Relaxed structures: TaWTe4

In a sheet of TaWTe4, every Ta atom was replaced by V, Nb, Mo or Re. Each began in the structure of TaWTe4, and the atoms and the in-plane lattice relaxed within its symmetry.

A sheet of TaWTe4, relaxed in PBEsol (GPAW):
6
Lattice="3.5343 0 0 0 6.129 0 0 0 16.6263" pbc="T T F"
Te 1.767 1.036 6.403
Te 0 4.07 6.551
Ta 0 0.106 8.313
W 1.767 2.961 8.313
Te 0 4.07 10.075
Te 1.767 1.036 10.224

A sheet of ReWTe4, unstable to distortion according to a learned potential, relaxed in PBEsol (GPAW):
6
Lattice="3.3471 0 0 0 6.1069 0 0 0 16.7888" pbc="T T F"
Te 1.674 0.976 6.358
Te 0 4.142 6.777
Re 0 0.308 8.394
W 1.674 2.688 8.394
Te 0 4.142 10.011
Te 1.674 0.976 10.43

A sheet of VWTe4, held on the lattice of TaWTe4, spin-polarized, relaxed in PBEsol (GPAW):
6
Lattice="3.5338 0 0 0 6.1297 0 0 0 16.6263" pbc="T T F"
Te 0 4.106 6.525
Te 1.767 0.998 6.57
W 1.767 3.096 8.313
V 0 6.107 8.313
Te 1.767 0.998 10.057
Te 0 4.106 10.102
